Bi6Se4S2Te3 (P-1)

This crystal was built from Bi2Se2Te (R-3m) by replacing 33.3% of the Se by S in an ordered pattern, then rearranging the S and Se atoms into a pattern of space group P-1.

VASP relaxed the cell in HSE06+D3, with PBE PAW potentials (S, Se, Te_GW, Bi_d), a 450 eV cutoff, Gaussian smearing of 0.02 eV, 25% exact exchange screened at 0.2 1/Å, and energies, forces and stresses corrected to twice the k-points along each axis by r2SCAN's change. A copy was also relaxed with r2SCAN+D3(BJ) (VASP).

Computing times, on virtual CPUs of a shared Intel Xeon server
Method | k-points | One run
HSE06+D3 (VASP) | 2×2×2 | 8.1 min on 16 CPUs
r2SCAN+D3(BJ) (VASP) | 4×4×3 | 4.2 min on 8 CPUs
r2SCAN (VASP) | 4×4×3 | 10 min on 1 CPU
TM (VASP) | 4×4×3 | 7 min on 4 CPUs
PBE0 (VASP) | 2×2×2 | 5.2 min on 16 CPUs
One run is the wall time to compute the 15-atom cell from scratch, at fixed geometry with those k-points, plus any analysis of its bands, orbitals and charges, which differs between methods. Semilocal runs correct the energies, forces and stresses of HSE06+D3 (VASP) and PBE0 (VASP) for a coarse k-mesh, and a single run's time leaves them out.

Spin-orbit coupling is left out of the properties listed below, though the crystal holds Bi and Te. The formation energy's elemental references include the S8 molecule. HSE06+D3 (VASP): In tests on layered crystals, this functional mostly had a layer's own lattice within 1%, but put the layers 2 to 3% too far apart. The HSE06+D3 k-mesh is coarse, which can put its gap about 0.05 eV off.

The crystal is triclinic (P-1). Its primitive cell in extended XYZ format, in Å:
15
Lattice="0.0027 -7.2624 -0.0052 6.2889 -3.6333 -0.0024 -2.1001 1.2199 9.9939" pbc="T T T"
S -0.004 0.003 6.601
S 0.007 -2.414 3.495
Se 2.096 -3.621 6.426
Se 4.202 -7.24 6.424
Se 2.093 -6.067 3.664
Se 4.196 -2.424 3.667
Te -0.009 -7.238 0.054
Te 2.115 -3.655 0.042
Te 4.197 -7.263 0.047
Bi 0.002 -4.819 2.176
Bi 2.072 -1.223 2.172
Bi 4.224 -4.859 2.179
Bi 0.004 -4.854 7.915
Bi 2.07 -8.447 7.909
Bi 4.22 -4.821 7.921

Band gap (eV): HSE06+D3 gives 1.54, r2SCAN+D3(BJ) gives 1.17
Formation energy (eV/atom): r2SCAN+D3(BJ) gives −0.345
Volume per atom (Å³): HSE06+D3 gives 30.42, r2SCAN+D3(BJ) gives 30.27

In HSE06+D3 the conduction edge is mainly Bi p. PBE0 typically makes a semiconductor's gap 0.5 eV too wide. The hybrid PBE0 in the program VASP disagrees on the band gap, giving 2.25 eV. The tight-binding model GFN1-xTB disagrees on the volume per atom, giving 26.47 Å³.

At 0 K, the machine-learned potential PET-MAD-S 1.6+D3(BJ) finds no imaginary vibration in a supercell of 60 atoms.